Tetragonal Na2MoF5 from first principles

Na2MoF5 was built from Cs2MoF5 (P4/mmm) by replacing Cs by Na.

We optimised the atoms and lattice with plane-wave HSE06 in our DFT code, keeping the symmetry. We then ran G0W0@r2SCAN (VASP) on the result. For comparison we relaxed it with r2SCAN (our DFT code).

Computing times, on virtual CPUs of a shared AMD EPYC server
Method | k-points | One run
HSE06 (our DFT code) | 5×5×7 | 64 s on 4 CPUs
r2SCAN (our DFT code) | 5×5×7 | 38 s on 1 CPU
TPSS (VASP) | 5×5×7 | not given
r2SCAN+SOC (VASP) | 5×5×7 | not given
TASK (VASP) | 5×5×7 | not given
DSH (VASP) | 3×3×4 | not given
G0W0@r2SCAN (VASP) | 3×3×4 | not given
evGW0@r2SCAN (VASP) | 2×2×3 | not given
G0W0+BSE (VASP) | 5×5×8 | not given
PBEsol+DMFT (w2dynamics) | 8×6×6 | not given
One run is the wall time to compute the 8-atom cell from scratch, at fixed geometry with those k-points, plus any analysis of its bands, orbitals and charges, which differs between methods. One run of DSH (VASP) leaves out the run for its permittivity. The time of a method with +BSE in its name includes its semilocal bands and screening, but not the run whose gap it borrows. DMFT's k-points and times are for primitive cells, which can have fewer atoms, and one run covers its bands and all the iterations of its loop.

A machine-learned potential finds that this structure, once disturbed, distorts and gains at least 182 meV per atom. The G0W0@r2SCAN gap is rough, as its basis and k-mesh aren't fully converged. Bulk Na2MoF5 was computed with parallel spins. At its relaxed geometry under PBEsol, the lower of two antiparallel starts ends about 110 meV per magnetic atom lower, so the moment, gap and stability given are not the ground state's.

Band gap (eV): HSE06 gives 2.53, G0W0@r2SCAN gives 4.19, r2SCAN gives 1.53
Formation energy (eV/atom): HSE06 gives −2.514, r2SCAN gives −2.578
Spin moment per atom (μB): HSE06 gives 0.38, r2SCAN gives 0.38
Volume per atom (Å³): HSE06 gives 17.40, r2SCAN gives 16.84

The self-consistent evGW0@r2SCAN in the program VASP gives a band gap of 4.62 eV. The hybrid DSH in the program VASP disagrees on the band gap, giving 6.50 eV. Local-orbital LDA in the program SIESTA disagrees on the volume per atom, giving 15.28 Å³. Dynamical mean-field theory (PBEsol+DMFT in w2dynamics; U = 3.7 eV and J = 0.53 eV on Mo d; a static U of 12 eV on F p) describes the paramagnet at 600 K. Such results depend on U and J, and a gap is typically 0.6 eV off. The paramagnet is an insulator, whose states are 85% Mo d just below the gap and 93% just above. It has a gap of about 2.6 eV and unscreened d moments of up to 2.8 μB. Excitons were added by the Bethe-Salpeter equation (G0W0+BSE, in VASP), on r2SCAN bands moved rigidly to the gap of G0W0@r2SCAN. In tests, such excitons' binding energies lay 10 to 90% above those of published calculations. The ions are held still. In a polar crystal their screening weakens the real binding, at times severalfold if it is well under 1 eV. In a magnet the binding energy is rough, and excitons that flip a spin are left out. In G0W0+BSE, the lowest direct exciton's binding energy is 3.71 eV. The binding energy counts from the smallest direct gap, and that exciton is dark or weak.

At 0 K, HSE06 finds it unstable in this magnetic order.

data_Na2MoF5
_symmetry_space_group_name_H-M 'P4/mmm'
_symmetry_Int_Tables_number 123
_cell_length_a 5.888
_cell_length_b 5.888
_cell_length_c 4.015
_cell_angle_alpha 90
_cell_angle_beta 90
_cell_angle_gamma 90
loop_
_atom_site_label
_atom_site_fract_x
_atom_site_fract_y
_atom_site_fract_z
F1 0 0 0.5
F2 0.2423 0.2423 0
Mo1 0 0 0
Na1 0 0.5 0.5